Relaxed structures: Sr2RuSnO6

In Sr2RuSnO6, every Ru atom was replaced by Ti, Nb or Hf. Each began in the structure of Sr2RuSnO6, and the atoms and the lattice relaxed within its symmetry.

Sr2HfSnO6 (I4/m), held on the lattice of Sr2RuSnO6, relaxed in PBEsol (Quantum ESPRESSO):
{"group": "I4/m", "cell": {"a": 5.58, "c": 8.112}, "sites": [["Hf", "2a", 0, 0, 0], ["O", "4e", 0, 0, 0.2501], ["O", "8h", 0.1904, 0.3086, 0.5], ["Sn", "2b", 0, 0, 0.5], ["Sr", "4d", 0, 0.5, 0.25]]}
